Relaxed structures: CaGe2O5

In CaGe2O5, one O atom in 20 (site 4 of 4) was replaced by P or Se. All runs used one cell of 32 atoms, in which the atoms and the lattice relaxed.

CaGe2O5 (Pbam), relaxed in HSE06:
{"group": "Pbam", "cell": {"a": 7.344, "b": 8.274, "c": 5.716}, "sites": [["Ca", "4g", 0.137, 0.334, 0], ["Ge", "4e", 0, 0, 0.2468], ["Ge", "4h", 0.1092, 0.6453, 0.5], ["O", "4f", 0, 0.5, 0.2926], ["O", "4g", 0.1557, 0.0551, 0], ["O", "4h", 0.157, 0.0716, 0.5], ["O", "8i", 0.1045, 0.7927, 0.2613]]}

CaGe2O5 (Pbam), relaxed in PBEsol0:
{"group": "Pbam", "cell": {"a": 7.259, "b": 8.222, "c": 5.672}, "sites": [["Ca", "4g", 0.1356, 0.3338, 0], ["Ge", "4e", 0, 0, 0.2466], ["Ge", "4h", 0.109, 0.6456, 0.5], ["O", "4f", 0, 0.5, 0.2921], ["O", "4g", 0.157, 0.0552, 0], ["O", "4h", 0.1565, 0.0717, 0.5], ["O", "8i", 0.1053, 0.7927, 0.2606]]}

P substituting for O (site 4 of 4) in CaGe2O5 (Pbam), 1 in 20, spin-polarized, relaxed in HSE06:
32
Lattice="-0.032 -0.0557 5.8036 7.4761 -0.0155 -0.041 -0.0176 8.4158 -0.0807" pbc="T T T"
Ca 1.048 2.829 -0.006
O 4.89 3.759 -0.041
Ge 7.316 0.086 1.292
Ge 3.712 4.182 1.391
O 4.46 5.924 1.447
O 6.535 1.702 1.453
O 2.968 2.449 1.461
P 1.11 6.685 1.464
O 3.78 0.024 1.639
O 0.019 4.031 1.793
Ge 2.896 1.192 2.826
O 4.903 3.602 2.843
Ge 4.524 7.181 2.775
O 6.232 7.785 2.792
O 1.141 0.675 2.905
Ge 6.585 2.893 2.861
O 2.559 4.643 2.949
Ge 0.795 5.233 3.084
O 3.679 8.366 3.92
O 6.603 1.687 4.195
O 3.024 2.372 4.235
O 7.401 4.112 4.161
O 4.5 5.902 4.161
Ge 7.424 -0.049 4.292
Ge 3.735 4.116 4.315
O 0.705 6.639 4.358
Ca 2.95 6.991 5.525
O 6.17 7.925 5.594
O 1.02 0.518 5.733
Ca 4.698 1.376 5.715
O 2.583 4.588 5.737
Ca 6.288 5.551 5.69

P substituting for O (site 4 of 4) in CaGe2O5 (Pbam), 1 in 20, spin-polarized, relaxed in PBEsol:
32
Lattice="-0.0397 -0.0539 5.8138 7.4509 -0.0158 -0.0511 -0.0177 8.4363 -0.078" pbc="T T T"
Ca 1.024 2.828 -0.009
O 4.891 3.763 -0.044
Ge 7.293 0.079 1.293
O 6.511 1.718 1.424
O 2.935 2.448 1.434
Ge 3.69 4.193 1.386
O 4.456 5.944 1.42
P 1.143 6.715 1.468
O 3.771 0.028 1.62
O 0 4.065 1.771
Ge 2.887 1.204 2.824
O 4.87 3.595 2.841
Ge 4.498 7.192 2.772
O 6.221 7.787 2.789
O 1.122 0.68 2.908
Ge 6.566 2.898 2.855
O 2.548 4.66 2.943
Ge 0.775 5.264 3.086
O 3.685 -0.042 4.012
O 6.564 1.694 4.215
O 7.367 4.117 4.164
O 4.498 5.918 4.177
Ge 7.392 -0.052 4.303
O 2.984 2.375 4.26
Ge 3.715 4.126 4.321
O 0.707 6.645 4.411
Ca 2.951 7.007 5.527
O 6.118 7.94 5.601
O 1.04 0.518 5.746
Ca 4.665 1.385 5.72
O 2.54 4.612 5.74
Ca 6.279 5.565 5.709

P substituting for O (site 4 of 4) in CaGe2O5 (Pbam), 1 in 20, spin-polarized, relaxed in r2SCAN:
32
Lattice="-0.0362 -0.0545 5.8088 7.4421 -0.016 -0.0467 -0.018 8.4391 -0.0788" pbc="T T T"
Ca 1.026 2.83 -0.01
O 4.879 3.767 -0.044
Ge 7.286 0.083 1.294
O 6.505 1.71 1.442
Ge 3.692 4.193 1.388
O 4.447 5.942 1.438
O 2.944 2.454 1.451
P 1.117 6.707 1.473
O 3.764 0.026 1.63
O 0.01 4.049 1.782
Ge 2.885 1.202 2.825
O 4.875 3.606 2.841
Ge 4.497 7.198 2.774
O 6.203 7.811 2.794
O 1.129 0.682 2.907
Ge 6.557 2.897 2.857
O 2.544 4.655 2.947
Ge 0.781 5.254 3.083
O 3.679 -0.044 4.004
O 6.563 1.695 4.203
O 2.992 2.381 4.243
O 7.362 4.122 4.159
O 4.489 5.918 4.164
Ge 7.385 -0.049 4.297
Ge 3.715 4.127 4.317
O 0.704 6.655 4.374
Ca 2.94 7.012 5.528
O 6.127 7.946 5.6
O 1.03 0.516 5.738
Ca 4.66 1.382 5.719
O 2.555 4.605 5.738
Ca 6.272 5.565 5.703

P substituting for O (site 4 of 4) in CaGe2O5 (Pbam), 1 in 20, spin-polarized, relaxed in PBEsol0:
32
Lattice="-0.0366 -0.0575 5.7558 7.3837 -0.0166 -0.0471 -0.0187 8.3632 -0.0831" pbc="T T T"
Ca 1.02 2.807 -0.011
O 4.836 3.734 -0.044
Ge 7.227 0.082 1.28
O 6.452 1.693 1.431
O 2.919 2.433 1.438
Ge 3.658 4.155 1.374
O 4.407 5.885 1.423
P 1.117 6.649 1.458
O 3.738 0.028 1.615
O 0.011 4.012 1.769
Ge 4.462 7.132 2.742
Ge 2.858 1.187 2.794
Ge 6.501 2.871 2.831
O 4.833 3.573 2.813
O 6.157 7.737 2.758
O 1.117 0.665 2.877
O 2.524 4.61 2.917
Ge 0.778 5.203 3.057
O 3.648 -0.049 3.963
O 7.299 4.081 4.12
O 4.45 5.86 4.119
O 6.515 1.673 4.161
O 2.972 2.357 4.198
Ge 7.328 -0.054 4.255
Ge 3.686 4.088 4.276
O 0.694 6.592 4.331
Ca 2.923 6.947 5.472
O 6.077 7.869 5.541
O 1.017 0.509 5.688
Ca 4.626 1.367 5.663
O 2.534 4.562 5.681
Ca 6.219 5.511 5.65

Se substituting for O (site 4 of 4) in CaGe2O5 (Pbam), 1 in 20, relaxed in HSE06:
32
Lattice="0.0099 -0.0783 5.8285 7.4963 -0.0094 0.0126 -0.0108 8.4404 -0.1131" pbc="T T T"
Ca 1.075 2.862 -0.008
O 4.925 3.776 -0.042
Se 0.838 6.456 1.264
Ge 7.371 0.126 1.379
Ge 3.765 4.196 1.4
O 6.49 1.685 1.542
O 3.056 2.454 1.483
O 4.472 5.95 1.458
O 3.759 -0.008 1.673
O 0.257 3.828 1.936
Ge 2.916 1.194 2.848
Ge 4.552 7.214 2.788
O 6.269 7.829 2.831
O 1.143 0.699 2.887
O 4.991 3.644 2.89
Ge 6.653 2.861 2.955
O 2.632 4.672 2.973
Ge 0.879 5.192 3.142
O 3.712 -0.037 4.044
O 4.488 5.955 4.176
O 0.819 6.7 4.247
O 6.689 1.695 4.304
O 3.061 2.381 4.25
Ge 3.793 4.114 4.338
O 7.443 4.169 4.296
Ge 7.495 -0.05 4.364
Ca 6.219 5.617 5.603
Ca 2.924 7.027 5.566
O 6.268 7.967 5.633
O 1.082 0.496 5.783
Ca 4.759 1.359 5.775
O 2.67 4.573 5.765

Se substituting for O (site 4 of 4) in CaGe2O5 (Pbam), 1 in 20, relaxed in PBEsol:
32
Lattice="0.0003 -0.0762 5.8403 7.4722 -0.0074 0.0003 -0.0082 8.465 -0.1099" pbc="T T T"
Ca 1.06 2.859 -0.007
O 4.929 3.781 -0.044
Se 0.878 6.49 1.263
Ge 7.347 0.127 1.375
Ge 3.749 4.21 1.397
O 4.468 5.976 1.43
O 6.458 1.702 1.513
O 3.022 2.456 1.457
O 3.747 -0.002 1.655
O 0.226 3.871 1.91
Ge 2.905 1.207 2.848
Ge 4.532 7.232 2.785
O 6.261 7.839 2.823
O 1.118 0.727 2.896
O 4.962 3.65 2.884
Ge 6.634 2.865 2.95
O 2.623 4.694 2.969
Ge 0.86 5.22 3.147
O 3.697 -0.033 4.055
O 4.491 5.977 4.193
O 6.636 1.703 4.324
O 3.03 2.386 4.276
Ge 3.777 4.127 4.345
O 7.415 4.168 4.301
O 0.817 6.709 4.295
Ge 7.458 -0.05 4.37
Ca 6.217 5.626 5.626
Ca 2.939 7.047 5.572
O 6.217 7.984 5.642
O 1.094 0.5 5.793
Ca 4.722 1.369 5.779
O 2.63 4.599 5.769

Se substituting for O (site 4 of 4) in CaGe2O5 (Pbam), 1 in 20, relaxed in r2SCAN:
32
Lattice="0.0003 -0.0748 5.835 7.4603 -0.012 0.0003 -0.0135 8.4645 -0.1079" pbc="T T T"
Ca 1.053 2.86 -0.005
O 4.912 3.78 -0.043
Se 0.869 6.499 1.284
Ge 7.333 0.125 1.372
Ge 3.743 4.206 1.397
O 4.453 5.968 1.446
O 6.459 1.697 1.522
O 3.021 2.46 1.472
O 3.742 -0.003 1.661
O 0.222 3.87 1.919
Ge 2.9 1.202 2.846
Ge 4.52 7.23 2.784
O 6.235 7.854 2.825
O 1.125 0.716 2.894
Ge 6.617 2.866 2.947
O 4.956 3.65 2.884
O 2.611 4.683 2.972
Ge 0.859 5.215 3.146
O 3.689 -0.038 4.043
O 4.478 5.97 4.177
O 6.631 1.698 4.304
O 3.032 2.387 4.258
Ge 3.769 4.125 4.34
O 7.403 4.166 4.291
O 0.795 6.711 4.273
Ge 7.445 -0.052 4.361
Ca 6.209 5.624 5.622
Ca 2.923 7.043 5.568
O 6.21 7.986 5.639
O 1.081 0.497 5.786
Ca 4.711 1.365 5.774
O 2.636 4.589 5.764

Se substituting for O (site 4 of 4) in CaGe2O5 (Pbam), 1 in 20, relaxed in PBEsol0:
32
Lattice="0.0029 -0.0754 5.7815 7.4055 -0.0111 0.0036 -0.0126 8.3862 -0.1087" pbc="T T T"
Ca 1.05 2.837 -0.007
O 4.872 3.747 -0.043
Se 0.854 6.43 1.263
Ge 7.28 0.124 1.366
Ge 3.713 4.169 1.386
O 4.418 5.912 1.435
O 6.406 1.678 1.517
O 3.004 2.438 1.462
O 3.714 -0.004 1.649
O 0.24 3.82 1.91
Ge 2.876 1.19 2.819
Ge 4.491 7.166 2.758
O 6.193 7.782 2.801
O 1.116 0.7 2.866
Ge 6.568 2.842 2.925
O 4.92 3.619 2.858
O 2.597 4.641 2.943
Ge 0.86 5.164 3.118
O 3.663 -0.037 4.005
O 4.441 5.914 4.136
O 3.014 2.367 4.215
O 0.798 6.652 4.228
Ge 7.396 -0.052 4.325
O 6.593 1.681 4.268
Ge 3.745 4.088 4.301
O 7.343 4.132 4.254
Ca 2.902 6.981 5.518
Ca 6.155 5.575 5.568
O 6.172 7.911 5.589
O 1.072 0.492 5.739
Ca 4.683 1.352 5.722
O 2.621 4.548 5.711
